Relaxed structures: Sn3SiGe4

A uniaxial stress strained Sn3SiGe4 along [010]. Positive strain is tensile. Indices refer to the conventional cell of the ordered crystal (Cm). The atoms and the rest of the lattice relaxed, so that the only stress is the imposed one.

Sn3SiGe4 (Cm), relaxed in PBEsol (GPAW):
{"group": "Cm", "cell": {"a": 14.116, "b": 4.206, "c": 7.321, "beta": 99.87}, "sites": [["Ge", "2a", 0.0067, 0.5, 0.502], ["Ge", "2a", 0.1845, 0.5, 0.5624], ["Ge", "2a", 0.2408, 0, 0.7484], ["Ge", "2a", 0.2441, 0.5, 0.2476], ["Si", "2a", 0.1968, 0, 0.0653], ["Sn", "2a", 0.012, 0, 0.0044], ["Sn", "2a", 0.4305, 0, 0.7978], ["Sn", "2a", 0.4345, 0.5, 0.3222]]}

Sn3SiGe4 (Cm), -0.75% uniaxial strain along [010], relaxed in PBEsol (GPAW):
{"group": "Cm", "cell": {"a": 14.132, "b": 4.174, "c": 7.341, "beta": 99.76}, "sites": [["Ge", "2a", 0.0069, 0.5, 0.5026], ["Ge", "2a", 0.1845, 0.5, 0.562], ["Ge", "2a", 0.2408, 0, 0.7488], ["Ge", "2a", 0.2442, 0.5, 0.2479], ["Si", "2a", 0.1968, 0, 0.0648], ["Sn", "2a", 0.0123, 0, 0.0053], ["Sn", "2a", 0.4302, 0, 0.797], ["Sn", "2a", 0.4343, 0.5, 0.3216]]}

Sn3SiGe4 (Cm), -1.5% uniaxial strain along [010], relaxed in PBEsol (GPAW):
{"group": "Cm", "cell": {"a": 14.149, "b": 4.143, "c": 7.361, "beta": 99.64}, "sites": [["Ge", "2a", 0.0071, 0.5, 0.5032], ["Ge", "2a", 0.1845, 0.5, 0.5616], ["Ge", "2a", 0.2409, 0, 0.7492], ["Ge", "2a", 0.2442, 0.5, 0.2481], ["Si", "2a", 0.1967, 0, 0.0644], ["Sn", "2a", 0.0126, 0, 0.0061], ["Sn", "2a", 0.4299, 0, 0.7962], ["Sn", "2a", 0.434, 0.5, 0.321]]}

Sn3SiGe4 (Cm), -2.25% uniaxial strain along [010], relaxed in PBEsol (GPAW):
{"group": "Cm", "cell": {"a": 14.166, "b": 4.111, "c": 7.381, "beta": 99.54}, "sites": [["Ge", "2a", 0.2558, 0, 0.7516], ["Ge", "2a", 0.2591, 0.5, 0.2504], ["Ge", "2a", 0.3156, 0, 0.4387], ["Ge", "2a", 0.4926, 0, 0.4962], ["Si", "2a", 0.3033, 0.5, 0.936], ["Sn", "2a", 0.0662, 0, 0.6795], ["Sn", "2a", 0.0704, 0.5, 0.2047], ["Sn", "2a", 0.4871, 0.5, 0.993]]}

Sn3SiGe4 (Cm), -2.25% uniaxial strain along [010], other dimensions held, relaxed in PBEsol (GPAW):
{"group": "Cm", "cell": {"a": 14.116, "b": 4.111, "c": 7.321, "beta": 99.87}, "sites": [["Ge", "2a", 0.0074, 0.5, 0.5034], ["Ge", "2a", 0.1845, 0.5, 0.5616], ["Ge", "2a", 0.2409, 0, 0.7496], ["Ge", "2a", 0.2442, 0.5, 0.2487], ["Si", "2a", 0.1969, 0, 0.0645], ["Sn", "2a", 0.013, 0, 0.0065], ["Sn", "2a", 0.4295, 0, 0.7953], ["Sn", "2a", 0.4337, 0.5, 0.3203]]}
